Relaxed structures: Ba2Pt2Au2BiAsSb2

In Ba2Pt2Au2BiAsSb2, every Sb atom was replaced by P or Sn. Each began in the structure of Ba2Pt2Au2BiAsSb2, and the atoms and the lattice relaxed within its symmetry.

Ba2Pt2Au2BiAsSb2 (Pm), relaxed in SOGGA11 (VASP):
{"group": "Pm", "cell": {"a": 4.825, "b": 4.814, "c": 10.818, "beta": 90.48}, "sites": [["As", "1b", 0.2692, 0.5, 0.8579], ["Au", "1a", 0.2291, 0, 0.9865], ["Au", "1b", 0.7876, 0.5, 0.9881], ["Ba", "1a", 0.7479, 0, 0.7548], ["Ba", "1b", 0.2438, 0.5, 0.2505], ["Bi", "1a", 0.7304, 0, 0.1351], ["Pt", "1a", 0.7465, 0, 0.3927], ["Pt", "1b", 0.2496, 0.5, 0.6232], ["Sb", "1a", 0.2483, 0, 0.5054], ["Sb", "1b", 0.7476, 0.5, 0.5058]]}

Ba2Pt2Au2BiAsP2 (P4mm), relaxed in PBEsol (VASP):
{"group": "P4mm", "cell": {"a": 4.517, "c": 10.579}, "sites": [["As", "1a", 0, 0, 0.8464], ["Au", "2c", 0, 0.5, 0.9807], ["Ba", "1a", 0, 0, 0.2767], ["Ba", "1b", 0.5, 0.5, 0.7354], ["Bi", "1b", 0.5, 0.5, 0.1474], ["P", "2c", 0, 0.5, 0.5072], ["Pt", "1a", 0, 0, 0.5981], ["Pt", "1b", 0.5, 0.5, 0.4202]]}

Ba2Pt2Au2BiAsP2 (P4mm), relaxed in SOGGA11 (VASP):
{"group": "P4mm", "cell": {"a": 4.563, "c": 10.674}, "sites": [["As", "1b", 0.5, 0.5, 0.8454], ["Au", "2c", 0, 0.5, 0.9833], ["Ba", "1a", 0, 0, 0.7332], ["Ba", "1b", 0.5, 0.5, 0.278], ["Bi", "1a", 0, 0, 0.1474], ["P", "2c", 0, 0.5, 0.5065], ["Pt", "1a", 0, 0, 0.4183], ["Pt", "1b", 0.5, 0.5, 0.5981]]}

Ba2Pt2Au2BiAsSn2 (Pm), relaxed in PBEsol (VASP):
{"group": "Pm", "cell": {"a": 4.7, "b": 4.69, "c": 10.949, "beta": 90.67}, "sites": [["As", "1b", 0.2775, 0.5, 0.857], ["Au", "1a", 0.2246, 0, 0.9836], ["Au", "1b", 0.7903, 0.5, 0.9851], ["Ba", "1a", 0.751, 0, 0.7593], ["Ba", "1b", 0.2393, 0.5, 0.2461], ["Bi", "1a", 0.725, 0, 0.1376], ["Pt", "1a", 0.7451, 0, 0.3878], ["Pt", "1b", 0.2511, 0.5, 0.6306], ["Sn", "1a", 0.248, 0, 0.5062], ["Sn", "1b", 0.7479, 0.5, 0.5066]]}

Ba2Pt2Au2BiAsSn2 (Pm), relaxed in SOGGA11 (VASP):
{"group": "Pm", "cell": {"a": 4.735, "b": 4.733, "c": 11.169, "beta": 90.28}, "sites": [["As", "1b", 0.2605, 0.5, 0.8541], ["Au", "1a", 0.2381, 0, 0.9871], ["Au", "1b", 0.7718, 0.5, 0.9876], ["Ba", "1a", 0.7497, 0, 0.7603], ["Ba", "1b", 0.2458, 0.5, 0.2455], ["Bi", "1a", 0.7389, 0, 0.1392], ["Pt", "1a", 0.7475, 0, 0.3878], ["Pt", "1b", 0.2501, 0.5, 0.6277], ["Sn", "1a", 0.2488, 0, 0.5054], ["Sn", "1b", 0.7487, 0.5, 0.5054]]}
